Crystal record: MnFe2Co (P2/m)

The starting structure is that of Fe (Im-3m), with 1/4 of the Fe replaced by Co and 1/4 of the Fe replaced by Mn in one ordered arrangement.

Structure relaxed by PBE in a DFT program. Also run on that structure: r2SCAN. Relaxed separately: the machine-learned potential MACE-MPA-0.

Computing times, on virtual CPUs of a shared Intel Xeon (Granite Rapids) server
Method | k-points | One run
PBE | 15×9×8 | 18 s on 16 CPUs
r2SCAN | 15×9×8 | 58 s on 4 CPUs
MACE-MPA-0 | n/a | under 1 s on 1 CPU
One run is the wall time to compute the 4-atom cell from scratch, at fixed geometry with those k-points, plus any analysis of its bands, orbitals and charges, which differs between methods.

The density of states is a broadened average over interpolated bands, and can be 20% or more from the value at the Fermi level itself. The formation energy's elemental references include antiferromagnetic fcc Mn. Bulk MnFe2Co was computed with parallel spins. At its relaxed geometry under PBE, the lower of two antiparallel starts ends about 85 meV per magnetic atom higher, and no other order was tried.

Property | Method and value
Formation energy (eV/atom) | PBE gives 0.065, MACE-MPA-0 gives 0.039
Bulk modulus (GPa) | MACE-MPA-0 gives 157
Density of states within 0.4 eV of E_F (states/eV per atom) | PBE gives 1.18, r2SCAN gives 0.63

At 0 K, PBE finds no imaginary vibration at the zone centre. In PBE it is unstable against its elements.

data_MnFe2Co
_symmetry_space_group_name_H-M 'P2/m'
_symmetry_Int_Tables_number 10
_cell_length_a 2.46
_cell_length_b 4.001
_cell_length_c 4.702
_cell_angle_alpha 90
_cell_angle_beta 100.21
_cell_angle_gamma 90
loop_
_atom_site_label
_atom_site_fract_x
_atom_site_fract_y
_atom_site_fract_z
Mn1 0 0.5 0.5
Fe1 0.2555 0 0.2512
Co1 0.5 0.5 0